Relaxed structures: La2Y2Lu2O9

In La2Y2Lu2O9, one O atom in 27 (next to 3 La and 1 Lu) was replaced by N, F or Cl. All runs used one cell of 45 atoms, in which the atoms and the lattice relaxed.

N substituting for O (next to 3 La and 1 Lu) in La2Y2Lu2O9 (P3m1), 1 in 27, spin-polarized, relaxed in PBE:
{"group": "P31m", "cell": {"a": 6.489, "c": 17.885}, "sites": [["La", "1a", 0, 0, 0.4171], ["La", "2b", "1/3", "2/3", 0.4166], ["La", "3c", 0, 0.3353, 0.9192], ["Lu", "1a", 0, 0, 0.088], ["Lu", "1a", 0, 0, 0.7494], ["Lu", "2b", "1/3", "2/3", 0.0873], ["Lu", "2b", "1/3", "2/3", 0.7481], ["N", "1a", 0, 0, 0.8753], ["O", "1a", 0, 0, 0.2121], ["O", "1a", 0, 0, 0.5578], ["O", "2b", "1/3", "2/3", 0.2116], ["O", "2b", "1/3", "2/3", 0.5551], ["O", "2b", "1/3", "2/3", 0.8736], ["O", "3c", 0, 0.3314, 0.1164], ["O", "3c", 0, 0.3325, 0.776], ["O", "3c", 0, 0.3328, 0.458], ["O", "3c", 0, 0.6586, 0.6679], ["O", "3c", 0, 0.6593, 0.0066], ["O", "3c", 0, 0.6665, 0.3257], ["Y", "3c", 0, 0.3334, 0.2454], ["Y", "3c", 0, 0.3353, 0.59]]}

N substituting for O (next to 3 La and 1 Lu) in La2Y2Lu2O9 (P3m1), 1 in 27, spin-polarized, relaxed in r2SCAN:
{"group": "P31m", "cell": {"a": 6.458, "c": 17.716}, "sites": [["La", "1a", 0, 0, 0.417], ["La", "2b", "1/3", "2/3", 0.4168], ["La", "3c", 0, 0.3358, 0.9195], ["Lu", "1a", 0, 0, 0.0875], ["Lu", "1a", 0, 0, 0.7479], ["Lu", "2b", "1/3", "2/3", 0.0871], ["Lu", "2b", "1/3", "2/3", 0.748], ["N", "1a", 0, 0, 0.8746], ["O", "1a", 0, 0, 0.2115], ["O", "1a", 0, 0, 0.5573], ["O", "2b", "1/3", "2/3", 0.2111], ["O", "2b", "1/3", "2/3", 0.5563], ["O", "2b", "1/3", "2/3", 0.8734], ["O", "3c", 0, 0.3316, 0.1157], ["O", "3c", 0, 0.3332, 0.4586], ["O", "3c", 0, 0.3336, 0.7757], ["O", "3c", 0, 0.6599, 0.0068], ["O", "3c", 0, 0.6638, 0.6685], ["O", "3c", 0, 0.6666, 0.3251], ["Y", "3c", 0, 0.3333, 0.2453], ["Y", "3c", 0, 0.3341, 0.591]]}

F substituting for O (next to 3 La and 1 Lu) in La2Y2Lu2O9 (P3m1), 1 in 27, spin-polarized, relaxed in PBE:
{"group": "P31m", "cell": {"a": 6.478, "c": 18.033}, "sites": [["F", "1a", 0, 0, 0.8609], ["La", "1a", 0, 0, 0.4149], ["La", "2b", "1/3", "2/3", 0.4157], ["La", "3c", 0, 0.3318, 0.9243], ["Lu", "1a", 0, 0, 0.09], ["Lu", "1a", 0, 0, 0.7363], ["Lu", "2b", "1/3", "2/3", 0.0869], ["Lu", "2b", "1/3", "2/3", 0.7535], ["O", "1a", 0, 0, 0.2161], ["O", "1a", 0, 0, 0.5513], ["O", "2b", "1/3", "2/3", 0.2109], ["O", "2b", "1/3", "2/3", 0.5562], ["O", "2b", "1/3", "2/3", 0.8783], ["O", "3c", 0, 0.3261, 0.117], ["O", "3c", 0, 0.3333, 0.4571], ["O", "3c", 0, 0.3366, 0.7788], ["O", "3c", 0, 0.6283, 0.0064], ["O", "3c", 0, 0.6612, 0.3259], ["O", "3c", 0, 0.6877, 0.6667], ["Y", "3c", 0, 0.331, 0.5876], ["Y", "3c", 0, 0.3348, 0.2454]]}

F substituting for O (next to 3 La and 1 Lu) in La2Y2Lu2O9 (P3m1), 1 in 27, spin-polarized, relaxed in r2SCAN:
{"group": "P31m", "cell": {"a": 6.441, "c": 17.85}, "sites": [["F", "1a", 0, 0, 0.8595], ["La", "1a", 0, 0, 0.4156], ["La", "2b", "1/3", "2/3", 0.4156], ["La", "3c", 0, 0.3298, 0.9242], ["Lu", "1a", 0, 0, 0.0889], ["Lu", "1a", 0, 0, 0.7366], ["Lu", "2b", "1/3", "2/3", 0.0865], ["Lu", "2b", "1/3", "2/3", 0.7526], ["O", "1a", 0, 0, 0.2152], ["O", "1a", 0, 0, 0.5549], ["O", "2b", "1/3", "2/3", 0.2105], ["O", "2b", "1/3", "2/3", 0.556], ["O", "2b", "1/3", "2/3", 0.8775], ["O", "3c", 0, 0.3261, 0.1162], ["O", "3c", 0, 0.333, 0.458], ["O", "3c", 0, 0.3334, 0.778], ["O", "3c", 0, 0.6296, 0.0067], ["O", "3c", 0, 0.6625, 0.3255], ["O", "3c", 0, 0.678, 0.6677], ["Y", "3c", 0, 0.3341, 0.2452], ["Y", "3c", 0, 0.3341, 0.5891]]}

Cl substituting for O (next to 3 La and 1 Lu) in La2Y2Lu2O9 (P3m1), 1 in 27, spin-polarized, relaxed in PBE:
45
Lattice="-0.01 -6.4621 0.0205 -5.7914 3.2223 -0.1198 -0.3542 0.0574 -18.4024" pbc="T T T"
La -4.1 -2.128 -17.827
La -0.628 -2.291 -16.985
La -2.76 1.128 -17
O -4.525 -0.263 -16.431
O -2.724 -3.096 -16.178
Cl -6.019 -2.841 -15.943
O -2.863 1.008 -14.692
O -0.647 -2.232 -14.519
Lu -4.59 -0.063 -14.042
Lu -2.412 -3.459 -13.949
Lu -0.28 -0.206 -13.274
O -4.055 -2.147 -13.182
O -0.985 -4.565 -12.641
O -4.656 1.57 -12.577
O -1.679 -0.899 -11.789
Y -3.605 -1.934 -10.838
Y -1.831 -5.351 -10.675
Y -5.801 1.252 -10.704
O -5.568 -2.971 -10.258
O -3.856 0.142 -10.171
O -1.902 -3.168 -10.124
O -5.786 1.238 -8.411
O -1.876 -5.327 -8.306
O -3.731 -2.013 -8.332
La -5.693 -3.025 -7.693
La -3.857 0.154 -7.675
La -1.878 -3.112 -7.589
O -5.768 -0.912 -6.228
O -3.927 -4.211 -6.005
O -1.81 -0.96 -5.907
Y -5.804 1.152 -4.746
Y -1.955 1.009 -4.584
Y -3.818 -2.195 -4.491
O -1.904 -3.257 -4.069
O -5.786 -3.08 -3.982
O -3.931 -0.003 -4.046
O -0.077 -2.073 -2.367
O -2.07 1.03 -2.296
O -3.702 -2.192 -2.116
Lu -1.756 -3.328 -1.848
Lu -4.059 0.121 -1.849
Lu -0.18 0.025 -1.636
O -5.778 -1.091 -0.663
O -4.33 1.894 -0.216
O -1.752 -0.795 -0.085
